Relaxed structures from a DFT study of interstitial P in Y2O3 (Ia-3)

They can include metastable forms and reference structures, such as a clean host or a free molecule. Learned potentials proposed many of the starting structures, and made any amorphous part.

A periodic cell (O48PY32, charge -2, atomic moments summing to 0.6 μB), relaxed in r2SCAN:
81
Lattice="0 0 -10.6087 0 10.6087 0 10.6087 0 0" pbc="T T T"
Y 7.989 2.304 -10.592
Y 2.677 8.301 -10.576
Y 5.348 0.071 -10.524
O 3.818 1.402 -9.562
O 6.778 3.901 -9.624
O 1.501 6.645 -9.605
O 9.154 9.205 -9.554
O 1.034 3.729 -9.312
O 6.38 6.787 -9.289
O 9.578 1.425 -9.236
O 3.908 4.244 -9.249
O 9.284 6.306 -9.187
O 4.33 9.105 -9.239
O 6.706 1.071 -9.051
O 1.388 9.528 -9.124
Y 5.241 2.666 -8.259
Y 10.601 7.919 -8.317
Y 2.294 5.194 -8.002
Y 7.7 5.241 -8.034
Y 3.016 10.6 -7.988
Y 8.268 10.545 -7.924
Y 0.01 2.593 -7.641
Y 5.325 7.887 -7.607
O 3.871 6.318 -7.051
O 1.381 1.003 -6.829
O 6.526 3.683 -6.792
O 9.286 4.208 -6.835
O 0.972 6.699 -6.75
O 4.3 1.351 -6.663
O 9.525 9.043 -6.676
O 6.655 9.501 -6.717
O 6.927 6.564 -6.539
O 3.728 9.192 -6.514
O 9.114 1.333 -6.386
O 1.449 3.858 -6.355
Y 5.15 5.007 -5.66
Y 2.55 7.662 -5.457
Y 2.7 2.272 -5.371
Y 7.969 2.933 -5.318
Y 0.004 5.243 -5.322
Y 10.567 10.573 -5.318
Y 7.852 8.187 -5.248
Y 5.183 10.357 -5.148
O 1.355 9.189 -4.367
O 6.79 1.345 -4.269
O 3.786 3.901 -4.26
O 9.127 6.624 -4.261
P 4.848 7.137 -4.283
O 1.063 1.433 -3.961
O 9.576 3.759 -3.939
O 6.673 4.191 -3.91
O 1.426 6.33 -3.865
O 3.917 1.054 -3.801
O 3.979 8.618 -3.821
O 9.259 9.549 -3.794
O 6.553 9.225 -3.748
Y 5.327 2.633 -3.039
Y 0.001 7.921 -3.039
Y 3.057 5.321 -2.698
Y 8.238 5.269 -2.7
Y 2.385 10.445 -2.746
Y 7.689 0.066 -2.647
Y 0.062 2.612 -2.35
Y 5.389 8.158 -2.039
O 1.426 4.25 -1.566
O 9.306 1.063 -1.475
O 6.388 1.542 -1.364
O 4.288 3.824 -1.437
O 6.747 6.359 -1.448
O 9.585 6.757 -1.42
O 1.072 9.052 -1.405
O 3.918 9.72 -1.287
O 1.54 1.318 -1.098
O 9.133 3.907 -1.074
O 3.841 6.728 -1.073
O 6.911 9.334 -0.913
Y 2.685 2.964 -0.084
Y 0.041 5.284 -0.079
Y 5.326 5.299 -0.03
Y 8.014 7.588 -0.003
Y 0.04 10.584 -0.025

A periodic cell (O48PY32, charge -3), relaxed in r2SCAN:
81
Lattice="0 0 -10.6087 0 10.6087 0 10.6087 0 0" pbc="T T T"
Y 0.072 5.34 -10.586
Y 5.385 5.273 -10.596
Y 8.08 7.664 -10.571
Y 2.751 2.996 -10.52
Y 0.168 0.117 -10.391
O 4.025 1.366 -9.668
O 6.895 3.914 -9.561
O 1.588 6.655 -9.58
O 9.257 9.297 -9.535
O 4.454 8.956 -9.387
O 6.803 0.907 -9.334
O 6.46 6.779 -9.255
O 1.626 9.388 -9.286
O 9.482 1.687 -9.234
O 1.09 3.877 -9.229
O 3.994 4.294 -9.104
O 9.337 6.41 -9.074
Y 5.542 2.522 -8.217
Y 0.12 8.1 -8.234
Y 3.376 10.481 -8.118
Y 2.373 5.321 -7.947
Y 7.65 5.356 -7.95
Y 8.304 0.18 -7.792
Y 10.512 2.84 -7.649
Y 5.406 7.903 -7.619
P 1.184 0.681 -7.32
O 6.782 9.403 -6.853
O 4.161 1.503 -6.755
O 6.815 1.478 -6.761
O 3.959 6.368 -6.784
O 6.281 4.04 -6.742
O 9.191 4.384 -6.717
O 1.116 6.837 -6.657
O 9.532 9.069 -6.577
O 4.011 9.203 -6.38
O 1.504 3.966 -6.338
O 6.835 6.676 -6.309
O 9.302 1.509 -6.119
Y 5.55 0.169 -5.477
Y 2.661 2.278 -5.37
Y 7.84 2.939 -5.411
Y 0.041 5.317 -5.258
Y 5.312 5.33 -5.298
Y 2.721 7.703 -5.32
Y 7.983 8.259 -5.277
Y 10.558 0.003 -5.174
O 3.817 3.924 -4.278
O 9.171 6.673 -4.213
O 1.553 9.233 -4.202
O 6.887 1.417 -4.08
O 3.993 1.064 -3.879
O 1.12 1.498 -3.891
O 9.652 3.835 -3.882
O 4.293 6.832 -3.93
O 6.415 9.168 -3.946
O 6.687 4.285 -3.802
O 1.446 6.365 -3.786
O 9.264 9.494 -3.72
Y 5.325 2.637 -3.002
Y 0.076 7.966 -2.947
Y 2.385 0.022 -2.656
Y 3.052 5.285 -2.66
Y 8.36 5.277 -2.658
Y 7.701 0.003 -2.628
Y 5.408 7.944 -2.356
Y 0.072 2.668 -2.287
O 4.008 9.519 -1.59
O 9.343 1.046 -1.464
O 1.457 4.279 -1.464
O 6.774 6.345 -1.481
O 6.377 1.487 -1.418
O 4.319 3.793 -1.363
O 9.633 6.808 -1.352
O 1.102 9.17 -1.383
O 3.928 6.622 -1.096
O 6.907 9.193 -1.089
O 1.605 1.412 -1.014
O 9.191 3.951 -1.039
Y 7.987 2.305 -0.061
Y 2.733 8.234 -0.104
Y 5.419 10.574 -0.103

A periodic cell (O48PY32, charge -1), relaxed in r2SCAN:
81
Lattice="0 0 -10.6087 0 10.6087 0 10.6087 0 0" pbc="T T T"
Y 8.014 7.577 -10.607
Y 2.676 8.303 -10.582
Y 5.347 0.052 -10.536
O 3.829 1.385 -9.572
O 6.791 3.89 -9.62
O 1.5 6.652 -9.611
O 9.151 9.2 -9.562
O 1.037 3.733 -9.316
O 6.377 6.774 -9.273
O 9.582 1.421 -9.242
O 3.921 4.201 -9.182
O 9.28 6.299 -9.183
O 4.326 9.093 -9.233
O 6.72 1.055 -9.067
O 1.39 9.533 -9.123
Y 5.297 2.612 -8.313
Y 10.596 7.926 -8.331
Y 3.007 0.003 -7.988
Y 2.277 5.23 -8.031
Y 7.695 5.241 -8.047
Y 8.28 10.536 -7.933
Y 0.017 2.587 -7.653
Y 5.308 7.882 -7.604
O 3.917 6.224 -7.02
O 1.373 1.003 -6.818
O 6.419 3.72 -6.767
O 9.266 4.189 -6.838
O 0.961 6.696 -6.767
O 4.268 1.447 -6.666
O 9.534 9.046 -6.68
O 6.651 9.495 -6.727
O 6.94 6.557 -6.507
O 3.725 9.201 -6.512
O 9.104 1.334 -6.392
O 1.5 3.866 -6.384
Y 5.349 5.149 -5.529
Y 2.495 7.672 -5.481
Y 2.658 2.261 -5.321
Y 7.971 2.927 -5.33
Y 0 5.234 -5.329
Y 7.885 8.213 -5.254
Y 10.56 10.579 -5.317
Y 5.192 10.389 -5.16
O 1.348 9.192 -4.36
O 6.782 1.35 -4.278
O 3.83 3.917 -4.316
O 9.131 6.619 -4.27
P 4.72 7.212 -4.265
O 1.057 1.429 -3.948
O 9.573 3.746 -3.95
O 6.695 4.223 -3.903
O 1.413 6.326 -3.883
O 3.918 1.061 -3.793
O 3.986 8.669 -3.818
O 6.537 9.201 -3.768
O 9.25 9.543 -3.8
Y 5.327 2.636 -3.039
Y 10.606 7.919 -3.037
Y 7.679 0.053 -2.653
Y 3.046 5.309 -2.713
Y 8.269 5.275 -2.682
Y 2.382 10.447 -2.732
Y 0.053 2.606 -2.342
Y 5.394 8.141 -2.019
O 1.427 4.244 -1.571
O 9.298 1.05 -1.484
O 6.385 1.533 -1.371
O 4.281 3.822 -1.435
O 6.739 6.342 -1.441
O 9.585 6.756 -1.416
O 1.071 9.05 -1.408
O 3.922 9.703 -1.29
O 1.54 1.316 -1.095
O 9.141 3.902 -1.073
O 3.838 6.712 -1.074
O 6.912 9.317 -0.922
Y 2.682 2.953 -0.076
Y 0.042 5.28 -0.08
Y 8 2.293 -0.001
Y 5.318 5.285 -0.018
Y 0.04 10.579 -0.03

A periodic cell (O48PY32, charge -1), relaxed in r2SCAN:
81
Lattice="0 0 -10.6087 0 10.6087 0 10.6087 0 0" pbc="T T T"
Y 2.775 3.005 -10.562
Y 5.367 5.307 -10.575
Y 8.041 7.638 -10.596
Y 0.006 0.134 -10.549
O 4.001 1.393 -9.599
O 6.866 3.943 -9.554
O 9.223 9.257 -9.581
O 1.546 6.761 -9.537
O 6.795 0.945 -9.322
O 9.44 1.757 -9.304
O 1.14 3.902 -9.272
O 4.388 9.058 -9.285
O 6.434 6.808 -9.239
O 3.995 4.303 -9.106
O 9.315 6.37 -9.097
O 1.574 9.633 -9.021
Y 5.57 2.553 -8.192
Y 10.599 7.989 -8.207
Y 2.393 5.328 -7.956
Y 3.414 10.584 -7.991
Y 7.646 5.355 -7.949
P 0.856 0.147 -7.826
Y 8.308 0.141 -7.844
Y 10.57 2.829 -7.76
Y 5.398 7.924 -7.594
O 9.253 4.319 -6.813
O 3.965 6.369 -6.766
O 6.77 9.415 -6.827
O 6.891 1.466 -6.744
O 4.12 1.571 -6.681
O 6.336 4.022 -6.71
O 1.113 6.803 -6.658
O 9.475 8.956 -6.53
O 1.524 3.863 -6.394
O 9.582 1.437 -6.291
O 6.834 6.673 -6.309
O 3.989 9.248 -6.327
Y 5.594 0.182 -5.431
Y 7.938 2.905 -5.433
Y 0.051 5.291 -5.285
Y 5.354 5.333 -5.287
Y 2.739 7.662 -5.304
Y 2.736 2.385 -5.218
Y 7.944 8.227 -5.23
Y 10.607 10.452 -5.185
O 3.84 3.958 -4.235
O 9.203 6.655 -4.219
O 1.578 9.21 -4.185
O 6.958 1.425 -4.08
O 1.128 1.453 -3.971
O 9.658 3.805 -3.935
O 4.309 6.831 -3.907
O 6.398 9.194 -3.916
O 4.024 1.104 -3.815
O 6.741 4.265 -3.844
O 1.453 6.342 -3.802
O 9.3 9.501 -3.714
Y 5.39 2.668 -2.981
Y 0.09 7.928 -2.93
Y 8.358 5.276 -2.677
Y 2.402 0.023 -2.639
Y 3.067 5.333 -2.624
Y 7.692 10.602 -2.615
Y 0.074 2.676 -2.329
Y 5.381 7.973 -2.328
O 9.32 1.072 -1.5
O 1.463 4.279 -1.495
O 6.746 6.345 -1.506
O 3.981 9.542 -1.526
O 6.366 1.48 -1.415
O 4.342 3.835 -1.365
O 9.625 6.805 -1.363
O 1.096 9.162 -1.304
O 9.211 3.962 -1.074
O 6.874 9.201 -1.062
O 1.58 1.408 -1.034
O 3.868 6.702 -1.024
Y 7.945 2.373 -0.087
Y 5.407 10.603 -0.07
Y 0.083 5.352 -0.017
Y 2.735 8.299 -0.019

A periodic cell (O48PY32, charge -2, atomic moments summing to 0.7 μB), relaxed in r2SCAN:
81
Lattice="0 0 -10.6087 0 10.6087 0 10.6087 0 0" pbc="T T T"
Y 0.076 5.345 -10.599
Y 5.378 5.29 -10.587
Y 8.065 7.657 -10.576
Y 0.102 0.127 -10.45
Y 2.763 3 -10.545
O 4.017 1.381 -9.639
O 6.88 3.929 -9.558
O 1.573 6.695 -9.563
O 9.238 9.29 -9.547
O 6.798 0.927 -9.325
O 9.455 1.732 -9.261
O 4.44 9.008 -9.341
O 1.111 3.877 -9.244
O 6.449 6.792 -9.247
O 1.625 9.477 -9.2
O 3.992 4.298 -9.107
O 9.333 6.401 -9.082
Y 5.553 2.539 -8.206
Y 0.077 8.073 -8.222
Y 3.404 10.52 -8.071
Y 2.379 5.321 -7.953
Y 7.652 5.359 -7.952
Y 8.307 0.169 -7.809
Y 10.533 2.834 -7.692
P 0.981 0.404 -7.585
Y 5.406 7.911 -7.607
O 9.221 4.354 -6.766
O 3.96 6.367 -6.777
O 6.778 9.41 -6.839
O 4.119 1.532 -6.728
O 6.836 1.473 -6.748
O 6.306 4.034 -6.728
O 1.117 6.816 -6.657
O 9.506 9.017 -6.549
O 1.507 3.897 -6.365
O 4.002 9.224 -6.357
O 6.835 6.673 -6.308
O 9.413 1.498 -6.169
Y 5.567 0.171 -5.453
Y 7.88 2.925 -5.418
Y 2.707 2.33 -5.287
Y 0.042 5.305 -5.271
Y 5.332 5.332 -5.294
Y 2.731 7.683 -5.314
Y 7.965 8.243 -5.256
Y 10.572 10.535 -5.168
O 3.82 3.931 -4.265
O 9.187 6.665 -4.216
O 1.56 9.227 -4.203
O 6.919 1.42 -4.078
O 1.124 1.478 -3.939
O 9.651 3.822 -3.905
O 4.302 6.829 -3.92
O 6.41 9.182 -3.932
O 4.008 1.083 -3.849
O 6.708 4.277 -3.818
O 1.45 6.353 -3.796
O 9.281 9.497 -3.715
Y 5.357 2.651 -2.99
Y 0.085 7.945 -2.938
Y 8.36 5.278 -2.665
Y 2.394 0.018 -2.647
Y 7.7 0.001 -2.617
Y 3.061 5.309 -2.642
Y 0.072 2.673 -2.305
Y 5.399 7.957 -2.344
O 3.998 9.529 -1.562
O 9.339 1.056 -1.473
O 1.46 4.281 -1.478
O 6.764 6.347 -1.49
O 6.375 1.487 -1.418
O 4.33 3.814 -1.367
O 9.631 6.807 -1.355
O 1.101 9.165 -1.352
O 9.2 3.955 -1.055
O 3.905 6.659 -1.064
O 6.894 9.197 -1.077
O 1.597 1.411 -1.032
Y 7.967 2.338 -0.072
Y 2.736 8.266 -0.063
Y 5.419 10.59 -0.091

A periodic cell (O96PY64, charge -3), relaxed in r2SCAN:
161
Lattice="-10.6087 -10.6087 0 -10.6087 0 -10.6087 0 -10.6087 -10.6087" pbc="T T T"
O -12.104 -12.004 -20.197
O -14.845 -14.466 -19.876
O -17.289 -16.952 -19.762
Y -13.649 -15.899 -18.572
Y -12.887 -10.623 -18.578
Y -15.848 -13.323 -18.23
Y -10.598 -7.97 -18.229
O -17.295 -14.858 -17.409
O -14.493 -11.655 -17.432
O -9.289 -9.593 -17.418
O -17.171 -19.689 -17.328
O -15.013 -17.172 -17.339
O -11.628 -12.112 -17.305
O -19.731 -17.297 -16.971
O -12.106 -9.242 -16.97
O -14.407 -14.486 -16.942
Y -13.442 -18.299 -16.026
Y -21.201 -15.923 -15.934
Y -15.934 -15.865 -15.882
Y -10.633 -15.921 -15.875
Y -18.569 -13.567 -15.933
Y -13.227 -12.915 -15.916
Y -15.867 -10.641 -15.918
Y -10.6 -10.615 -15.917
Y -7.98 -8.293 -15.896
O -9.1 -11.98 -14.884
O -14.38 -9.258 -14.897
O -17.429 -17.268 -14.847
O -12.1 -14.517 -14.839
O -14.416 -19.802 -14.68
O -11.634 -6.837 -14.555
O -11.639 -17.376 -14.498
O -16.991 -14.372 -14.514
O -14.83 -12.124 -14.535
O -9.582 -9.138 -14.526
O -14.573 -16.93 -14.407
O -19.836 -14.9 -14.432
O -9.212 -14.852 -14.407
O -11.964 -11.653 -14.43
O -6.671 -9.523 -14.443
Y -15.924 -18.561 -13.568
Y -10.587 -13.241 -13.584
Y -12.913 -15.93 -13.262
Y -13.564 -10.624 -13.253
Y -8.275 -10.602 -13.268
Y -2.99 -10.623 -13.269
Y -12.908 -5.341 -13.287
Y -18.222 -15.91 -13.248
Y -5.273 -13.286 -12.989
Y -10.591 -18.549 -12.938
Y -15.884 -13.275 -12.915
Y -10.6 -7.987 -12.903
O -17.298 -11.696 -12.155
O -6.637 -11.681 -12.175
O -11.96 -20.174 -12.119
O -9.208 -16.957 -12.102
O -14.515 -14.873 -12.078
O -11.944 -9.595 -12.078
O -14.894 -9.159 -12.088
O -9.218 -6.358 -12.1
O -11.631 -14.413 -11.97
O -20.181 -12.12 -11.989
O -9.545 -12.065 -12.012
O -4.232 -9.105 -11.951
O -11.648 -3.835 -12.003
O -6.35 -6.786 -11.95
O -6.75 -14.608 -11.736
O -14.396 -12.006 -11.673
O -3.769 -12.033 -11.699
O -12.087 -6.687 -11.689
O -12.081 -17.291 -11.635
O -17.384 -14.544 -11.635
O -9.072 -9.208 -11.645
Y -7.923 -12.992 -10.706
Y -15.932 -10.623 -10.658
Y -5.219 -10.647 -10.693
Y -13.302 -8.325 -10.673
Y -7.923 -18.24 -10.594
Y -15.886 -15.908 -10.603
Y -10.584 -15.9 -10.587
Y -13.195 -13.55 -10.568
Y -18.563 -12.924 -10.625
Y -2.614 -8.309 -10.622
Y -7.943 -7.623 -10.558
Y -15.902 -5.369 -10.626
Y -10.603 -5.308 -10.634
Y -13.252 -3.032 -10.634
Y -10.499 -10.52 -10.406
O -6.642 -9.239 -9.685
O -9.067 -14.592 -9.586
O -17.395 -9.264 -9.579
O -14.401 -6.719 -9.573
O -3.771 -6.687 -9.577
O -9.109 -3.92 -9.577
O -12.012 -11.932 -9.534
O -6.175 -12.251 -9.376
O -16.973 -12.128 -9.263
O -9.028 -11.831 -9.267
O -14.518 -9.677 -9.343
O -9.562 -17.436 -9.234
O -14.832 -14.424 -9.239
O -1.018 -9.132 -9.243
O -11.795 -8.964 -9.238
O -9.57 -6.726 -9.25
O -11.94 -14.826 -9.079
O -3.877 -9.598 -9.13
O -6.66 -6.356 -9.081
O -11.973 -4.274 -9.136
O -9.248 -1.057 -9.135
Y -5.248 -7.969 -8.341
Y -10.606 -2.668 -8.316
Y -10.545 -13.142 -8.242
Y -15.786 -8.09 -8.199
Y -7.235 -10.744 -8.115
Y -8.267 -15.929 -7.975
Y -18.251 -10.613 -7.964
Y -2.961 -5.294 -7.967
Y -8.312 -5.305 -7.947
Y -13.022 -10.439 -7.803
Y -10.777 -7.781 -7.668
Y -5.32 -2.673 -7.636
P -9.385 -9.873 -7.274
O -14.532 -11.84 -6.844
O -14.498 -9.146 -6.757
O -1.367 -6.363 -6.814
O -6.694 -4.28 -6.803
O -9.548 -14.423 -6.679
O -6.23 -9.162 -6.725
O -4.233 -6.826 -6.712
O -12.088 -6.235 -6.728
O -9.56 -3.796 -6.686
O -11.749 -12.141 -6.6
O -6.659 -12.059 -6.361
O -3.821 -4.01 -6.35
O -6.788 -1.366 -6.39
O -9.143 -6.655 -6.339
O -11.976 -9.12 -6.159
Y -15.763 -10.441 -5.478
Y -7.962 -8.349 -5.393
Y -5.313 -5.351 -5.351
Y -13.306 -12.986 -5.308
Y -2.639 -7.63 -5.326
Y -7.936 -2.975 -5.32
Y -10.727 -10.619 -5.195
O -6.801 -6.724 -4.313
O -1.486 -3.983 -4.27
O -9.12 -12.017 -4.212
O -6.326 -3.848 -3.974
O -4.27 -1.458 -3.97
O -6.67 -9.611 -3.866
O -9.518 -9.113 -3.924
O -3.925 -6.376 -3.839
O -12.023 -11.752 -3.733
Y -5.309 -7.997 -3.057
Y -10.601 -13.3 -2.998
Y -8.293 -10.618 -2.677
Y -7.598 -5.347 -2.691
O -3.902 -4.29 -1.527
O -6.332 -6.854 -1.419
O -9.095 -9.251 -1.045
Y -10.597 -10.619 -0.026

A periodic cell (O96PY64, charge -1), relaxed in r2SCAN:
161
Lattice="-10.6087 -10.6087 0 -10.6087 0 -10.6087 0 -10.6087 -10.6087" pbc="T T T"
Y -15.897 -15.903 -21.202
O -12.065 -11.976 -20.168
O -14.864 -14.414 -19.813
O -17.28 -16.958 -19.713
Y -13.611 -15.928 -18.551
Y -12.905 -10.603 -18.57
Y -15.909 -13.26 -18.199
Y -10.586 -7.95 -18.237
O -17.292 -14.869 -17.402
O -14.53 -11.644 -17.409
O -9.242 -9.562 -17.422
O -16.954 -19.772 -17.26
O -14.88 -17.411 -17.285
O -11.658 -12.105 -17.304
O -19.712 -17.294 -16.958
O -12.113 -9.218 -16.986
O -14.42 -14.544 -16.944
Y -13.296 -18.262 -15.907
Y -15.918 -15.925 -15.907
Y -18.565 -13.612 -15.906
Y -13.266 -12.918 -15.919
Y -10.654 -10.579 -15.915
Y -7.95 -8.322 -15.913
Y -10.61 -5.308 -15.908
Y -5.431 -10.808 -15.755
O -14.462 -19.851 -14.859
O -17.412 -17.294 -14.881
O -12.114 -14.555 -14.882
O -9.292 -11.993 -14.946
O -14.414 -9.224 -14.88
O -11.67 -17.434 -14.535
O -9.223 -14.86 -14.463
O -16.959 -14.433 -14.538
O -14.894 -12.101 -14.548
O -9.564 -9.147 -14.54
O -11.648 -6.809 -14.538
O -14.541 -16.966 -14.421
O -19.836 -14.877 -14.422
O -6.643 -12.527 -14.407
O -12.04 -11.654 -14.424
O -6.714 -9.54 -14.387
Y -15.922 -18.582 -13.607
Y -10.636 -13.268 -13.631
Y -18.23 -15.932 -13.269
Y -12.926 -15.926 -13.264
Y -8.249 -10.743 -13.314
Y -13.626 -10.607 -13.267
Y -12.961 -5.295 -13.267
Y -2.934 -10.537 -13.239
Y -10.579 -18.546 -12.918
Y -15.923 -13.267 -12.929
Y -10.607 -8 -12.931
Y -5.224 -13.046 -12.604
O -11.93 -20.122 -12.078
O -9.192 -16.924 -12.131
O -14.547 -14.877 -12.128
O -17.294 -11.656 -12.121
O -12.001 -9.588 -12.098
O -9.247 -6.379 -12.124
O -11.666 -14.424 -12.007
O -9.561 -12.153 -11.994
O -20.17 -12.091 -11.989
O -14.88 -9.103 -11.993
O -4.235 -9.066 -11.954
O -6.369 -6.808 -12.002
O -11.64 -3.822 -11.983
O -6.704 -11.491 -11.867
O -17.421 -14.541 -11.674
O -14.424 -11.989 -11.669
O -9.121 -9.287 -11.681
O -12.129 -6.703 -11.672
O -12.07 -17.271 -11.645
O -6.779 -14.475 -11.638
O -3.718 -11.876 -11.491
Y -7.928 -18.195 -10.624
Y -10.572 -15.879 -10.637
Y -13.271 -13.606 -10.627
Y -18.561 -12.928 -10.617
Y -7.959 -12.881 -10.556
Y -21.19 -10.593 -10.608
Y -15.918 -10.617 -10.619
Y -10.619 -10.629 -10.619
Y -13.268 -8.319 -10.6
Y -2.623 -8.271 -10.6
Y -7.975 -7.659 -10.647
Y -10.627 -5.338 -10.637
Y -5.329 -5.305 -10.621
Y -13.215 -3.006 -10.566
Y -5.282 -10.525 -10.51
O -17.389 -9.208 -9.592
O -14.422 -6.697 -9.55
O -3.836 -6.679 -9.616
O -9.141 -3.943 -9.613
O -9.105 -14.525 -9.543
O -12.123 -12.002 -9.55
O -6.818 -9.223 -9.519
O -9.551 -17.397 -9.254
O -14.866 -14.424 -9.278
O -16.936 -12.112 -9.277
O -9.604 -6.858 -9.27
O -11.958 -14.872 -9.159
O -6.332 -12.086 -9.168
O -11.677 -9.16 -9.222
O -1.022 -9.112 -9.231
O -6.719 -6.381 -9.17
O -9.25 -11.649 -9.089
O -14.548 -9.591 -9.105
O -3.899 -9.503 -9.062
O -11.99 -4.283 -9.115
O -9.219 -1.054 -9.131
Y -10.633 -13.265 -8.279
Y -15.917 -7.987 -8.27
Y -5.327 -7.94 -8.323
Y -10.618 -2.654 -8.334
Y -8.295 -15.914 -7.951
Y -18.22 -10.585 -7.995
Y -8.354 -5.35 -8.014
Y -2.935 -5.326 -8.036
Y -12.969 -10.658 -7.913
Y -7.624 -10.609 -7.925
Y -10.634 -7.999 -7.616
Y -5.324 -2.7 -7.612
O -6.706 -4.359 -7
O -9.244 -9.584 -6.782
O -4.201 -6.861 -6.752
O -12.006 -6.387 -6.8
O -1.346 -6.352 -6.815
O -9.666 -3.882 -6.753
O -9.567 -14.423 -6.676
O -11.697 -12.141 -6.652
O -14.59 -11.701 -6.71
O -6.357 -9.093 -6.674
O -3.701 -4.012 -6.493
O -6.9 -1.394 -6.516
O -9.141 -6.714 -6.364
O -6.796 -11.98 -6.319
O -12.122 -9.263 -6.342
Y -5.275 -5.424 -5.512
Y -8.136 -2.902 -5.469
Y -10.63 -10.642 -5.296
Y -5.302 -10.593 -5.308
Y -7.975 -8.3 -5.301
Y -2.623 -7.616 -5.316
Y -10.627 -5.344 -5.313
Y -13.342 -12.978 -5.236
O -9.103 -11.994 -4.262
O -6.795 -6.666 -4.283
O -1.488 -3.944 -4.239
P -5.928 -3.381 -4.228
O -9.571 -9.121 -3.925
O -3.926 -6.359 -3.875
O -11.937 -11.648 -3.777
O -6.679 -9.549 -3.809
O -4.073 -1.394 -3.744
Y -10.605 -13.266 -2.989
Y -5.298 -7.933 -3.013
Y -8.298 -10.609 -2.659
Y -7.582 -5.264 -2.679
O -6.326 -6.753 -1.395
O -3.88 -4.232 -1.396
O -9.082 -9.213 -1.046
